Relaxed structures: Al2PSb

Biaxial strain was applied to Al2PSb in the (0001) plane. Positive strain is tensile. Indices refer to the conventional cell of the ordered crystal (R3m). The atoms and the rest of the lattice relaxed, so that the only stress is the imposed one.

Al2PSb (R3m), -1.6% biaxial strain in the (0001) plane, relaxed in PBEsol (VASP):
{"group": "R3m", "cell": {"a": 4.041, "c": 20.419}, "sites": [["Al", "3a", 0, 0, 0.0072], ["Al", "3a", 0, 0, 0.4908], ["P", "3a", 0, 0, 0.3747], ["Sb", "3a", 0, 0, 0.8773]]}

Al2PSb (R3m), -0.8% biaxial strain in the (0001) plane, relaxed in PBEsol (VASP):
{"group": "R3m", "cell": {"a": 4.074, "c": 20.328}, "sites": [["Al", "3a", 0, 0, 0.5089], ["Al", "3a", 0, 0, 0.9925], ["P", "3a", 0, 0, 0.6255], ["Sb", "3a", 0, 0, 0.1231]]}

Al2PSb (R3m), +0.8% biaxial strain in the (0001) plane, relaxed in PBEsol (VASP):
{"group": "R3m", "cell": {"a": 4.139, "c": 20.154}, "sites": [["Al", "3a", 0, 0, 0.008], ["Al", "3a", 0, 0, 0.4919], ["P", "3a", 0, 0, 0.3741], ["Sb", "3a", 0, 0, 0.876]]}

Al2PSb (R3m), +1.6% biaxial strain in the (0001) plane, relaxed in PBEsol (VASP):
{"group": "R3m", "cell": {"a": 4.172, "c": 20.069}, "sites": [["Al", "3a", 0, 0, 0.5078], ["Al", "3a", 0, 0, 0.9918], ["P", "3a", 0, 0, 0.626], ["Sb", "3a", 0, 0, 0.1244]]}

Al2PSb (R3m), +1.6% biaxial strain in the (0001) plane, other dimensions held, relaxed in PBEsol (VASP):
{"group": "R3m", "cell": {"a": 4.172, "c": 20.236}, "sites": [["Al", "3a", 0, 0, 0.5079], ["Al", "3a", 0, 0, 0.9921], ["P", "3a", 0, 0, 0.6257], ["Sb", "3a", 0, 0, 0.1242]]}
